Relaxed structures: Ge3Si

Biaxial strain was applied to Ge3Si in the (0001) plane. Positive strain is tensile. Indices refer to the conventional cell of the ordered crystal (R-3m). On the cubic axes of the simpler crystal in which Si and Ge aren't told apart, (0001) is of the type {111}. The atoms and the rest of the lattice relaxed, so that the only stress is the imposed one.

Ge3Si (R-3m), +0.5% biaxial strain in the (0001) plane, relaxed in PBE:
{"group": "R-3m", "cell": {"a": 4.037, "c": 39.254}, "sites": [["Ge", "6c", 0, 0, 0.2198], ["Ge", "6c", 0, 0, 0.2833], ["Ge", "6c", 0, 0, 0.4683], ["Si", "6c", 0, 0, 0.0301]]}

Ge3Si (R-3m), +1% biaxial strain in the (0001) plane, relaxed in PBE:
{"group": "R-3m", "cell": {"a": 4.057, "c": 39.19}, "sites": [["Ge", "6c", 0, 0, 0.2197], ["Ge", "6c", 0, 0, 0.2834], ["Ge", "6c", 0, 0, 0.4682], ["Si", "6c", 0, 0, 0.0302]]}

Ge3Si (R-3m), +1.5% biaxial strain in the (0001) plane, relaxed in PBE:
{"group": "R-3m", "cell": {"a": 4.077, "c": 39.126}, "sites": [["Ge", "6c", 0, 0, 0.2196], ["Ge", "6c", 0, 0, 0.2835], ["Ge", "6c", 0, 0, 0.4682], ["Si", "6c", 0, 0, 0.0302]]}

Ge3Si (R-3m), +1.5% biaxial strain in the (0001) plane, other dimensions held, relaxed in PBE:
{"group": "R-3m", "cell": {"a": 4.077, "c": 39.307}, "sites": [["Ge", "6c", 0, 0, 0.2197], ["Ge", "6c", 0, 0, 0.2834], ["Ge", "6c", 0, 0, 0.4682], ["Si", "6c", 0, 0, 0.0302]]}
